Relaxed structures from a DFT study of interstitial Zn in GeO2 (P42/mnm)

They can include metastable forms and reference structures, such as a clean host or a free molecule. Learned potentials proposed many of the starting structures, and made any amorphous part.

A periodic cell (Ge32O64Zn, charge +1, net moment 1 μB), relaxed in HSE06:
97
Lattice="0 8.8233 -5.7402 8.8233 0 -5.7402 -8.8233 0 -5.7402" pbc="T T T"
O 0.754 7.872 -15.8
O -1.378 7.471 -14.356
Ge -0.1 8.813 -14.309
O -0.842 5.278 -12.955
O 0.843 3.543 -12.93
Ge -2.191 6.595 -12.916
Ge 2.219 6.633 -12.932
O -3.537 7.932 -12.943
O 0.823 7.923 -12.922
O 5.286 7.932 -12.918
O -1.335 3.067 -11.493
Ge -0.024 4.455 -11.529
O -3.028 5.724 -11.499
O 1.375 5.754 -11.505
O -1.339 7.458 -11.5
O 3.067 7.482 -11.497
Ge -4.244 8.801 -11.51
Ge 0.01 8.803 -11.482
O -5.788 7.513 -11.439
Zn 2.142 0.32 -10.089
O -0.86 0.847 -10.062
Ge -2.2 2.204 -10.061
Ge 2.288 2.707 -10.057
O -3.547 3.534 -10.061
O 5.254 3.547 -10.06
O 0.803 3.666 -10.059
O -5.223 5.23 -10.06
O -0.851 5.286 -10.061
O 3.557 5.251 -10.06
Ge -6.581 6.447 -10.06
Ge -2.172 6.58 -10.06
Ge 2.212 6.622 -10.061
Ge 6.629 6.616 -10.059
O -3.476 7.884 -10.06
O 0.857 7.941 -10.06
O 5.269 7.959 -10.06
O -5.786 7.508 -8.68
O -3.037 1.344 -8.62
O -5.755 3.048 -8.622
O -1.335 3.067 -8.63
Ge -4.384 4.382 -8.615
Ge -0.025 4.456 -8.592
Ge 4.468 4.461 -8.603
O -7.437 5.72 -8.615
O -3.029 5.722 -8.622
O 1.376 5.755 -8.615
O 5.792 5.757 -8.632
O -1.339 7.456 -8.622
O 3.065 7.482 -8.621
Ge -4.253 8.798 -8.61
Ge 0.01 8.803 -8.64
O 1.296 1.276 -8.516
O 3.079 3.177 -8.51
O -5.217 0.845 -7.162
O -0.88 0.843 -7.152
O 3.607 0.845 -7.216
Ge -6.626 2.161 -7.212
Ge -2.179 2.222 -7.196
Ge 2.198 2.158 -7.17
Ge 6.641 2.222 -7.186
O 0.842 3.541 -7.192
O -3.527 3.556 -7.189
O 5.296 3.557 -7.192
O -5.212 5.322 -7.218
O -0.842 5.278 -7.165
O 3.612 5.324 -7.163
Ge -2.193 6.594 -7.207
Ge 2.217 6.633 -7.185
O 0.82 7.921 -7.199
O -7.542 1.28 -5.876
O -5.745 3.176 -5.868
Ge 4.42 0.006 -5.752
O -2.981 1.347 -5.771
O 5.785 1.343 -5.761
O 3.068 3.048 -5.759
Ge 4.438 4.383 -5.766
Ge -4.356 4.46 -5.777
O 1.385 5.718 -5.765
O -1.38 7.469 -5.765
Ge -0.111 8.812 -5.816
O 1.371 1.322 -5.735
O -1.341 3.079 -5.749
Ge 0.013 4.386 -5.748
O -3.032 5.757 -5.748
O -0.833 0.849 -4.321
O -4.934 0.881 -4.32
O 3.582 0.859 -4.32
Ge -2.178 2.216 -4.319
Ge 2.226 2.195 -4.321
O 0.873 3.545 -4.32
O -0.822 5.281 -4.32
Ge 4.419 0.007 -2.887
O -2.986 1.347 -2.87
O 1.371 1.322 -2.907
O -1.341 3.079 -2.891
Ge 0.013 4.387 -2.893
O -0.887 0.841 -1.493

A periodic cell (Ge32O64Zn, charge +2), relaxed in DD-RSH-CAM:
97
Lattice="0 8.8233 -5.7402 8.8233 0 -5.7402 -8.8233 0 -5.7402" pbc="T T T"
O 0.851 8.02 -15.863
O -1.326 7.458 -14.37
Ge -4.407 8.821 -14.344
O 0.854 3.639 -12.924
O -0.846 5.28 -12.922
Ge -2.155 6.607 -12.912
Ge 2.226 6.631 -12.916
O -3.485 7.977 -12.923
O 0.883 7.987 -12.933
O 5.261 7.966 -12.929
O 1.28 1.589 -11.48
O -1.347 3.066 -11.481
O 3.088 3.113 -11.481
Ge -4.364 4.374 -11.481
Ge -0.017 4.454 -11.481
O -3.035 5.762 -11.48
O 1.361 5.792 -11.48
O -5.662 7.239 -11.481
O 7.389 7.423 -11.481
O -1.322 7.479 -11.481
O 3.072 7.477 -11.48
Ge 4.413 8.82 -11.48
Ge 8.522 8.768 -11.481
O 5.299 3.567 -10.052
O -0.895 0.852 -10.038
Ge -2.226 2.221 -10.048
Ge 2.18 2.382 -10.027
O -3.535 3.548 -10.04
O 0.854 3.639 -10.037
O -5.235 5.189 -10.037
O -0.845 5.28 -10.04
O 3.579 5.268 -10.036
Ge -6.561 6.446 -10.025
Ge -2.154 6.607 -10.049
Ge 2.226 6.631 -10.045
Ge 6.583 6.586 -10.019
O -3.485 7.977 -10.038
O 0.883 7.987 -10.028
O 5.261 7.966 -10.032
O 1.376 1.383 -8.65
O -5.756 7.446 -8.65
Ge 0.026 0.007 -8.617
O -3.054 1.37 -8.591
O -5.732 3.063 -8.61
O -1.33 3.067 -8.631
O 3.091 3.063 -8.612
O 7.494 3.067 -8.591
Ge -4.37 4.399 -8.593
Ge -0.011 4.429 -8.593
Ge 4.453 4.398 -8.628
O -7.472 5.765 -8.611
O -3.05 5.762 -8.631
O 1.351 5.764 -8.61
O 5.773 5.762 -8.59
O 3.067 7.446 -8.57
O -1.327 7.458 -8.591
Ge -4.407 8.821 -8.617
O 3.56 0.842 -7.192
O -0.819 0.862 -7.189
Ge -2.14 2.242 -7.202
Ge 2.217 2.198 -7.175
Ge 6.598 2.222 -7.174
Ge -6.643 2.383 -7.194
O 5.288 3.548 -7.181
O -3.524 3.567 -7.169
O 0.864 3.56 -7.185
O 3.589 5.189 -7.185
O -5.245 5.268 -7.185
O -0.856 5.262 -7.17
Ge 2.262 6.445 -7.196
Ge -2.241 6.586 -7.202
O -5.231 0.808 -7.099
O 0.85 8.02 -7.098
Zn -6.602 0.003 -5.743
Ge 0.03 0.009 -5.74
Ge -4.079 0.06 -5.74
O 5.766 1.35 -5.741
O -2.947 1.407 -5.74
O 1.37 1.352 -5.74
O 3.082 3.037 -5.74
O -1.315 3.069 -5.74
Ge -4.383 4.439 -5.74
Ge 0.003 4.39 -5.74
O 1.355 5.715 -5.741
O -3.065 5.759 -5.74
O -5.232 0.808 -4.383
O 3.56 0.842 -4.289
O -0.819 0.863 -4.292
Ge -2.14 2.242 -4.278
Ge 2.217 2.198 -4.305
O 0.864 3.56 -4.296
O -0.856 5.262 -4.311
Ge 0.026 0.007 -2.864
O -3.055 1.37 -2.89
Ge -0.01 4.43 -2.888
O 1.376 1.383 -2.83
O -0.896 0.852 -1.443

A periodic cell (Ge32O64Zn, charge +1, net moment 1 μB), relaxed in DD-RSH-CAM:
97
Lattice="0 8.8233 -5.7402 8.8233 0 -5.7402 -8.8233 0 -5.7402" pbc="T T T"
O 0.754 7.888 -15.799
O -1.378 7.467 -14.356
Ge -0.099 8.811 -14.308
O -0.843 5.274 -12.957
O 0.84 3.55 -12.93
Ge -2.191 6.596 -12.915
Ge 2.216 6.633 -12.933
O -3.534 7.94 -12.94
O 0.817 7.923 -12.919
O 5.289 7.939 -12.921
O -1.338 3.066 -11.493
Ge -0.028 4.46 -11.532
O -3.027 5.728 -11.5
O 1.374 5.761 -11.504
O -1.339 7.451 -11.5
O 3.066 7.477 -11.499
Ge -4.236 8.802 -11.507
Ge 0.01 8.802 -11.482
O -5.792 7.507 -11.437
Zn 2.146 0.319 -10.088
O -0.86 0.844 -10.062
Ge -2.201 2.204 -10.062
Ge 2.28 2.73 -10.057
O -3.549 3.539 -10.061
O 5.255 3.555 -10.061
O 0.806 3.687 -10.059
O -5.225 5.222 -10.06
O 3.56 5.25 -10.059
O -0.854 5.282 -10.061
Ge -6.577 6.443 -10.061
Ge -2.171 6.579 -10.06
Ge 2.211 6.627 -10.061
Ge 6.628 6.617 -10.059
O -3.463 7.884 -10.061
O 0.856 7.947 -10.06
O 5.268 7.964 -10.06
O -5.79 7.5 -8.681
O -3.035 1.349 -8.621
O -5.758 3.043 -8.621
O -1.338 3.065 -8.63
Ge -4.385 4.382 -8.615
Ge -0.029 4.461 -8.589
Ge 4.469 4.464 -8.602
O -7.437 5.725 -8.619
O -3.028 5.726 -8.621
O 1.375 5.762 -8.615
O 5.792 5.763 -8.631
O -1.338 7.45 -8.622
O 3.064 7.476 -8.619
Ge -4.245 8.799 -8.613
Ge 0.01 8.803 -8.64
O 1.3 1.265 -8.501
O 3.073 3.18 -8.515
O -5.208 0.841 -7.162
O -0.881 0.836 -7.153
O 3.615 0.841 -7.216
Ge -6.627 2.158 -7.212
Ge -2.179 2.221 -7.197
Ge 2.197 2.155 -7.169
Ge 6.641 2.22 -7.185
O 0.84 3.549 -7.193
O -3.53 3.56 -7.188
O 5.293 3.561 -7.192
O -5.214 5.314 -7.218
O -0.844 5.274 -7.163
O 3.61 5.315 -7.163
Ge -2.193 6.595 -7.208
Ge 2.214 6.632 -7.184
O 0.814 7.922 -7.203
O -7.535 1.266 -5.891
O -5.751 3.18 -5.864
Ge 4.42 0.006 -5.753
O 5.787 1.349 -5.76
O -2.978 1.351 -5.77
O 3.066 3.042 -5.759
O -1.342 3.074 -5.75
Ge 4.438 4.383 -5.766
Ge -4.355 4.463 -5.779
O 1.384 5.723 -5.762
O -3.032 5.763 -5.75
O -1.381 7.466 -5.766
Ge -0.11 8.811 -5.817
O 1.372 1.327 -5.734
Ge 0.012 4.385 -5.747
O -4.926 0.85 -4.32
O -0.831 0.844 -4.321
O 3.584 0.852 -4.32
Ge -2.175 2.217 -4.319
Ge 2.225 2.193 -4.32
O 0.87 3.549 -4.32
O -0.825 5.274 -4.32
Ge 4.42 0.007 -2.887
O 1.372 1.328 -2.908
O -2.982 1.352 -2.871
O -1.342 3.074 -2.89
Ge 0.012 4.386 -2.894
O -0.887 0.834 -1.492
